Relaxed structures: BaCaSb4O12

Biaxial strain was applied to BaCaSb4O12 in the (0001) plane. Positive strain is tensile. The atoms and the rest of the lattice relaxed, so that the only stress is the imposed one.

BaCaSb4O12 (P-31m), -1.6% biaxial strain in the (0001) plane, relaxed in PBEsol (VASP):
{"group": "P-31m", "cell": {"a": 5.22, "c": 10.986}, "sites": [["Ba", "1a", 0, 0, 0], ["Ca", "1b", 0, 0, 0.5], ["O", "6k", 0, 0.3636, 0.6307], ["O", "6k", 0, 0.3821, 0.1642], ["Sb", "4h", "1/3", "2/3", 0.2684]]}

BaCaSb4O12 (P-31m), -0.8% biaxial strain in the (0001) plane, relaxed in PBEsol (VASP):
{"group": "P-31m", "cell": {"a": 5.262, "c": 10.897}, "sites": [["Ba", "1a", 0, 0, 0], ["Ca", "1b", 0, 0, 0.5], ["O", "6k", 0, 0.3646, 0.6304], ["O", "6k", 0, 0.3843, 0.1637], ["Sb", "4h", "1/3", "2/3", 0.2684]]}

BaCaSb4O12 (P-31m), +0.8% biaxial strain in the (0001) plane, relaxed in PBEsol (VASP):
{"group": "P-31m", "cell": {"a": 5.347, "c": 10.723}, "sites": [["Ba", "1a", 0, 0, 0], ["Ca", "1b", 0, 0, 0.5], ["O", "6k", 0, 0.3662, 0.6299], ["O", "6k", 0, 0.388, 0.1628], ["Sb", "4h", "1/3", "2/3", 0.2683]]}

BaCaSb4O12 (P-31m), +1.6% biaxial strain in the (0001) plane, relaxed in PBEsol (VASP):
{"group": "P-31m", "cell": {"a": 5.39, "c": 10.638}, "sites": [["Ba", "1a", 0, 0, 0], ["Ca", "1b", 0, 0, 0.5], ["O", "6k", 0, 0.3669, 0.6297], ["O", "6k", 0, 0.3896, 0.1623], ["Sb", "4h", "1/3", "2/3", 0.2683]]}

BaCaSb4O12 (P-31m), +1.6% biaxial strain in the (0001) plane, other dimensions held, relaxed in PBEsol (VASP):
{"group": "P-31m", "cell": {"a": 5.39, "c": 10.81}, "sites": [["Ba", "1a", 0, 0, 0], ["Ca", "1b", 0, 0, 0.5], ["O", "6k", 0, 0.3673, 0.6308], ["O", "6k", 0, 0.3886, 0.1638], ["Sb", "4h", "1/3", "2/3", 0.2683]]}
